Relaxed structures: Ag2ScInS4

Shear strain was applied to Ag2ScInS4 between [001] and [100]. The strain is the decrease of the right angle between them, in hundredths of a radian. Only the atoms relaxed in the strained cells.

Ag2ScInS4 (I-4), relaxed in r2SCAN (our DFT code):
{"group": "I-4", "cell": {"a": 5.836, "c": 11.464}, "sites": [["Ag", "2a", 0, 0, 0], ["Ag", "2c", 0, 0.5, 0.25], ["In", "2b", 0, 0, 0.5], ["S", "8g", 0.2352, 0.7489, 0.6259], ["Sc", "2d", 0, 0.5, 0.75]]}

Ag2ScInS4 (I-4), relaxed in r2SCAN+D3(BJ) (our DFT code):
{"group": "I-4", "cell": {"a": 5.8, "c": 11.412}, "sites": [["Ag", "2a", 0, 0, 0], ["Ag", "2c", 0, 0.5, 0.25], ["In", "2b", 0, 0, 0.5], ["S", "8g", 0.2364, 0.7489, 0.6259], ["Sc", "2d", 0, 0.5, 0.75]]}

Ag2ScInS4 (I-4), relaxed in vdW-DF-C09 (SIESTA):
{"group": "I-4", "cell": {"a": 5.785, "c": 11.479}, "sites": [["Ag", "2a", 0, 0, 0], ["Ag", "2c", 0, 0.5, 0.25], ["In", "2b", 0, 0, 0.5], ["S", "8g", 0.2399, 0.7465, 0.6269], ["Sc", "2d", 0, 0.5, 0.75]]}

Ag2ScInS4 (I-4), +1.2% shear strain between [001] and [100], relaxed in r2SCAN (our DFT code):
8
Lattice="5.7144 -2.8832 2.9182 5.7488 2.9532 -2.9182 -5.7144 2.8832 2.9182" pbc="T T T"
Sc 2.883 2.943 -0.004
S 4.291 1.492 1.383
S 7.174 -1.328 1.472
S 1.46 4.3 1.46
S -1.428 1.443 1.556
Ag 2.866 0.005 2.907
In 0.017 2.917 2.917
Ag 0.001 0.005 5.816

Ag2ScInS4 (I-4), +1.2% shear strain between [001] and [100], relaxed in PBEsol (our DFT code):
8
Lattice="5.7118 -2.8314 2.8658 5.7462 2.9002 -2.8658 -5.7118 2.8314 2.8658" pbc="T T T"
Sc 2.881 2.893 -0.007
S 4.285 1.469 1.393
S 1.466 4.262 1.434
S 7.168 -1.342 1.454
S -1.427 1.413 1.487
Ag 5.747 2.895 2.846
Ag 2.865 0.011 2.859
In 0.017 2.864 2.864

Ag2ScInS4 (I-4), +1.2% shear strain between [001] and [100], relaxed in r2SCAN+D3(BJ) (our DFT code):
8
Lattice="5.6886 -2.8654 2.9002 5.7228 2.935 -2.9002 -5.6886 2.8654 2.9002" pbc="T T T"
Sc 2.87 2.926 -0.002
S 4.271 1.482 1.383
S 7.143 -1.326 1.464
S -1.42 1.434 1.54
S 1.452 4.282 1.451
Ag 2.853 0.003 2.889
In 0.017 2.899 2.9
Ag 0 0.005 5.777

Ag2ScInS4 (I-4), +1.2% shear strain between [001] and [100], relaxed in vdW-DF-C09 (SIESTA):
8
Lattice="5.7215 -2.8578 2.8925 5.756 2.9272 -2.8925 -5.7215 2.8578 2.8925" pbc="T T T"
In 5.74 0.036 0.001
Sc 2.887 2.92 -0.003
S 4.281 1.49 1.4
S 1.471 4.293 1.432
S 7.198 -1.342 1.473
S -1.438 1.416 1.517
Ag 2.869 -0.001 2.883
Ag -0.002 0.006 5.758

Ag2ScInS4 (I-4), +2.4% shear strain between [001] and [100], relaxed in r2SCAN (our DFT code):
8
Lattice="5.6972 -2.8482 2.9182 5.766 2.9882 -2.9182 -5.6972 2.8482 2.9182" pbc="T T T"
Sc 2.9 2.969 -0.007
S 4.294 1.518 1.393
S 7.175 -1.284 1.482
S 1.477 4.31 1.468
S -1.414 1.435 1.566
Ag 2.866 0.011 2.892
In 0.035 2.914 2.917
Ag -0.001 0.009 5.796

Ag2ScInS4 (I-4), +2.4% shear strain between [001] and [100], relaxed in PBEsol (our DFT code):
8
Lattice="5.6946 -2.7971 2.8658 5.7634 2.9346 -2.8658 -5.6946 2.7971 2.8658" pbc="T T T"
Sc 2.898 2.921 -0.014
S 4.285 1.495 1.398
S 1.487 4.271 1.445
S 7.164 -1.299 1.466
S -1.41 1.405 1.493
Ag 5.763 2.924 2.828
Ag 2.866 0.023 2.851
In 0.035 2.862 2.862

Ag2ScInS4 (I-4), +2.4% shear strain between [001] and [100], relaxed in r2SCAN+D3(BJ) (our DFT code):
8
Lattice="5.6714 -2.8307 2.9002 5.7399 2.9698 -2.9002 -5.6714 2.8307 2.9002" pbc="T T T"
Sc 2.887 2.952 -0.005
S 4.273 1.507 1.393
S 7.145 -1.281 1.472
S 1.467 4.293 1.458
S -1.405 1.425 1.552
Ag 2.854 0.006 2.877
In 0.035 2.898 2.9
Ag -0.001 0.011 5.754

Ag2ScInS4 (I-4), +2.4% shear strain between [001] and [100], relaxed in vdW-DF-C09 (SIESTA):
8
Lattice="5.7043 -2.8231 2.8925 5.7732 2.9619 -2.8925 -5.7043 2.8231 2.8925" pbc="T T T"
In 5.74 0.076 -0.001
Sc 2.905 2.952 0
S 4.27 1.506 1.413
S 1.481 4.313 1.438
S 7.204 -1.286 1.48
S -1.409 1.397 1.531
Ag 2.87 -0.013 2.892
Ag -0.003 0.01 5.71

Ag2ScInS4 (I-4), +3.6% shear strain between [001] and [100], relaxed in r2SCAN (our DFT code):
8
Lattice="5.68 -2.8132 2.9182 5.7832 3.0232 -2.9182 -5.68 2.8132 2.9182" pbc="T T T"
Sc 2.917 2.994 -0.01
S 4.298 1.544 1.403
S 7.175 -1.24 1.49
S 1.494 4.32 1.476
S -1.4 1.427 1.577
Ag 2.867 0.016 2.88
In 0.053 2.912 2.917
Ag -0.003 0.014 5.776

Ag2ScInS4 (I-4), +3.6% shear strain between [001] and [100], relaxed in PBEsol (our DFT code):
8
Lattice="5.6774 -2.7627 2.8658 5.7806 2.9689 -2.8658 -5.6774 2.7627 2.8658" pbc="T T T"
Sc 2.915 2.949 -0.021
S 4.285 1.522 1.405
S 7.16 -1.255 1.477
S -1.393 1.396 1.5
S 1.508 4.281 1.456
Ag 2.866 0.034 2.843
Ag 5.781 2.954 2.809
In 0.052 2.861 2.861

Ag2ScInS4 (I-4), +3.6% shear strain between [001] and [100], relaxed in r2SCAN+D3(BJ) (our DFT code):
8
Lattice="5.6543 -2.7959 2.9002 5.7571 3.0046 -2.9002 -5.6543 2.7959 2.9002" pbc="T T T"
Sc 2.904 2.978 -0.007
S 4.275 1.533 1.404
S 7.147 -1.237 1.481
S 1.483 4.303 1.465
S -1.39 1.416 1.563
Ag 2.854 0.008 2.864
In 0.053 2.897 2.9
Ag -0.003 0.017 5.731

Ag2ScInS4 (I-4), +3.6% shear strain between [001] and [100], relaxed in vdW-DF-C09 (SIESTA):
8
Lattice="5.6871 -2.7884 2.8925 5.7904 2.9965 -2.8925 -5.6871 2.7884 2.8925" pbc="T T T"
In 5.744 0.114 -0.003
Sc 2.922 2.981 0.001
S 4.266 1.525 1.425
S 1.494 4.332 1.441
S 7.208 -1.239 1.488
S -1.386 1.382 1.545
Ag 2.871 -0.018 2.89
Ag -0.009 0.016 5.674
